Relaxed structures: AlH3

Biaxial strain was applied to AlH3 in the (0001) plane. Positive strain is tensile. The atoms and the rest of the lattice relaxed, so that the only stress is the imposed one.

AlH3 (R-3c), -0.8% biaxial strain in the (0001) plane, relaxed in PBE (ABINIT) (doubtful):
{"group": "R-3c", "cell": {"a": 4.455, "c": 11.874}, "sites": [["Al", "6b", 0, 0, 0], ["H", "18e", 0, 0.3692, 0.75]]}

AlH3 (R-3c), -0.8% biaxial strain in the (0001) plane, relaxed in PBEsol (GPAW):
{"group": "R-3c", "cell": {"a": 4.299, "c": 11.808}, "sites": [["Al", "6b", 0, 0, 0], ["H", "18e", 0, 0.3409, 0.75]]}

AlH3 (R-3c), -0.8% biaxial strain in the (0001) plane, relaxed in r2SCAN (VASP):
{"group": "R-3c", "cell": {"a": 4.383, "c": 11.774}, "sites": [["Al", "6b", 0, 0, 0], ["H", "18e", 0, 0.3669, 0.75]]}

AlH3 (R-3c), -0.8% biaxial strain in the (0001) plane, relaxed in LDA (SIESTA):
{"group": "R-3c", "cell": {"a": 4.253, "c": 11.784}, "sites": [["Al", "6b", 0, 0, 0], ["H", "18e", 0, 0.3302, 0.25]]}

AlH3 (R-3c), -1.6% biaxial strain in the (0001) plane, relaxed in PBE (ABINIT) (doubtful):
{"group": "R-3c", "cell": {"a": 4.419, "c": 11.899}, "sites": [["Al", "6b", 0, 0, 0], ["H", "18e", 0, 0.3646, 0.75]]}

AlH3 (R-3c), -1.6% biaxial strain in the (0001) plane, relaxed in PBEsol (GPAW):
{"group": "R-3c", "cell": {"a": 4.264, "c": 11.839}, "sites": [["Al", "6b", 0, 0, 0], ["H", "18e", 0, 0.3372, 0.75]]}

AlH3 (R-3c), -1.6% biaxial strain in the (0001) plane, relaxed in r2SCAN (VASP):
{"group": "R-3c", "cell": {"a": 4.347, "c": 11.807}, "sites": [["Al", "6b", 0, 0, 0], ["H", "18e", 0, 0.3628, 0.25]]}

AlH3 (R-3c), -1.6% biaxial strain in the (0001) plane, relaxed in LDA (SIESTA):
{"group": "R-3c", "cell": {"a": 4.219, "c": 11.811}, "sites": [["Al", "6b", 0, 0, 0], ["H", "18e", 0, 0.3266, 0.75]]}

AlH3 (R-3c), -2.4% biaxial strain in the (0001) plane, relaxed in PBE (ABINIT) (doubtful):
{"group": "R-3c", "cell": {"a": 4.383, "c": 11.929}, "sites": [["Al", "6b", 0, 0, 0], ["H", "18e", 0, 0.3602, 0.75]]}

AlH3 (R-3c), -2.4% biaxial strain in the (0001) plane, relaxed in PBEsol (GPAW):
{"group": "R-3c", "cell": {"a": 4.23, "c": 11.87}, "sites": [["Al", "6b", 0, 0, 0], ["H", "18e", 0, 0.3335, 0.25]]}

AlH3 (R-3c), -2.4% biaxial strain in the (0001) plane, relaxed in r2SCAN (VASP):
{"group": "R-3c", "cell": {"a": 4.312, "c": 11.839}, "sites": [["Al", "6b", 0, 0, 0], ["H", "18e", 0, 0.3589, 0.25]]}

AlH3 (R-3c), -2.4% biaxial strain in the (0001) plane, relaxed in LDA (SIESTA):
{"group": "R-3c", "cell": {"a": 4.185, "c": 11.836}, "sites": [["Al", "6b", 0, 0, 0], ["H", "18e", 0, 0.323, 0.75]]}

AlH3 (R-3c), -2.4% biaxial strain in the (0001) plane, other dimensions held, relaxed in PBE (ABINIT) (doubtful):
{"group": "R-3c", "cell": {"a": 4.383, "c": 11.848}, "sites": [["Al", "6b", 0, 0, 0], ["H", "18e", 0, 0.3591, 0.75]]}

AlH3 (R-3c), -2.4% biaxial strain in the (0001) plane, other dimensions held, relaxed in PBEsol (GPAW):
{"group": "R-3c", "cell": {"a": 4.23, "c": 11.778}, "sites": [["Al", "6b", 0, 0, 0], ["H", "18e", 0, 0.3325, 0.25]]}

AlH3 (R-3c), -2.4% biaxial strain in the (0001) plane, other dimensions held, relaxed in r2SCAN (VASP):
{"group": "R-3c", "cell": {"a": 4.312, "c": 11.742}, "sites": [["Al", "6b", 0, 0, 0], ["H", "18e", 0, 0.3578, 0.25]]}

AlH3 (R-3c), -2.4% biaxial strain in the (0001) plane, other dimensions held, relaxed in LDA (SIESTA):
{"group": "R-3c", "cell": {"a": 4.185, "c": 11.754}, "sites": [["Al", "6b", 0, 0, 0], ["H", "18e", 0, 0.3222, 0.75]]}
